Relaxed structures: GeI2

In GeI2, a fraction x of the Ge atoms was replaced by Sn. Every composition used one cell of 12 atoms with 4 of these sites, and the atoms and the lattice relaxed.

GeI2 (R-3m), relaxed in rVV10:
{"group": "R-3m", "cell": {"a": 4.288, "c": 20.781}, "sites": [["Ge", "3a", 0, 0, 0], ["I", "6c", 0, 0, 0.2471]]}

SnGeI4 (P2/m), relaxed in rVV10 (doubtful):
{"group": "P2/m", "cell": {"a": 7.408, "b": 4.399, "c": 7.68, "beta": 109.7}, "sites": [["Ge", "1a", 0, 0, 0], ["I", "2m", 0.268, 0, 0.7693], ["I", "2n", 0.26, 0.5, 0.2385], ["Sn", "1f", 0, 0.5, 0.5]]}

SnI2 (R-3m), relaxed in rVV10 (doubtful):
{"group": "R-3m", "cell": {"a": 4.532, "c": 21.073}, "sites": [["I", "6c", 0, 0, 0.2432], ["Sn", "3a", 0, 0, 0]]}
